Relaxed structures: VSn2S6

Biaxial strain was applied to a sheet of VSn2S6 in its plane. Positive strain is tensile. Only the atoms relaxed in the strained cells.

A sheet of VSn2S6, unstable to distortion according to a learned potential, relaxed in PBEsol (Quantum ESPRESSO) (doubtful):
9
Lattice="3.4797 0 0 -1.7399 9.4217 0 0 0 16.0122" pbc="T T F"
S 1.74 4.244 6.485
S 0 0.912 6.62
S 0 7.531 6.644
Sn 0 3.113 7.929
V 1.74 0 8.006
Sn 1.74 6.309 8.084
S 1.74 1.89 9.368
S 1.74 8.509 9.392
S 0 5.177 9.527

A sheet of VSn2S6, unstable to distortion according to a learned potential, relaxed in PBE (CP2K) (doubtful):
9
Lattice="3.5692 0 0 -1.7846 9.5778 0 0 0 16.0122" pbc="T T F"
S 1.785 4.313 6.467
S 0 0.909 6.604
S 0 7.659 6.632
Sn 0 3.155 7.914
V 1.785 0 8.006
Sn 1.785 6.423 8.098
S 1.785 1.919 9.38
S 1.785 8.669 9.408
S 0 5.265 9.545

A sheet of VSn2S6, -1% biaxial strain in its plane, relaxed in PBEsol (Quantum ESPRESSO) (doubtful):
9
Lattice="3.4449 0 0 -1.7224 9.3273 0 0 0 16.0122" pbc="T T F"
S 1.722 4.202 6.472
S 0 0.907 6.608
S 0 7.454 6.625
Sn 0 3.084 7.935
V 1.722 0 8.006
Sn 1.722 6.243 8.077
S 1.722 1.873 9.387
S 1.722 8.42 9.404
S 0 5.125 9.54

A sheet of VSn2S6, -1% biaxial strain in its plane, relaxed in PBE (CP2K) (doubtful):
9
Lattice="3.5335 0 0 -1.7668 9.4827 0 0 0 16.0122" pbc="T T F"
S 1.767 4.27 6.455
S 0 0.903 6.592
S 0 7.579 6.615
Sn 0 3.125 7.919
V 1.767 0 8.006
Sn 1.767 6.357 8.093
S 1.767 1.903 9.397
S 1.767 8.58 9.42
S 0 5.212 9.557

A sheet of VSn2S6, +1% biaxial strain in its plane, relaxed in PBEsol (Quantum ESPRESSO) (doubtful):
9
Lattice="3.5145 0 0 -1.7572 9.5157 0 0 0 16.0122" pbc="T T F"
S 1.757 4.286 6.499
S 0 0.918 6.633
S 0 7.609 6.662
Sn 0 3.143 7.924
V 1.757 0 8.006
Sn 1.757 6.373 8.088
S 1.757 1.907 9.35
S 1.757 8.597 9.379
S 0 5.23 9.513

A sheet of VSn2S6, +1% biaxial strain in its plane, relaxed in PBE (CP2K) (doubtful):
9
Lattice="3.6049 0 0 -1.8024 9.6742 0 0 0 16.0122" pbc="T T F"
S 1.802 4.354 6.48
S 0 0.915 6.616
S 0 7.741 6.65
Sn 0 3.185 7.91
V 1.802 0 8.006
Sn 1.802 6.489 8.102
S 1.802 1.933 9.363
S 1.802 8.759 9.396
S 0 5.32 9.533

A sheet of VSn2S6, +2% biaxial strain in its plane, relaxed in PBEsol (Quantum ESPRESSO) (doubtful):
9
Lattice="3.5493 0 0 -1.7746 9.6099 0 0 0 16.0122" pbc="T T F"
S 1.775 4.326 6.513
S 0 0.925 6.647
S 0 7.687 6.68
Sn 0 3.172 7.92
V 1.775 0 8.006
Sn 1.775 6.438 8.092
S 1.775 1.923 9.333
S 1.775 8.685 9.366
S 0 5.284 9.499

A sheet of VSn2S6, +2% biaxial strain in its plane, relaxed in PBE (CP2K) (doubtful):
9
Lattice="3.6406 0 0 -1.8203 9.77 0 0 0 16.0122" pbc="T T F"
S 1.82 4.394 6.493
S 0 0.921 6.63
S 0 7.823 6.666
Sn 0 3.215 7.906
V 1.82 0 8.006
Sn 1.82 6.555 8.106
S 1.82 1.947 9.346
S 1.82 8.85 9.382
S 0 5.376 9.52
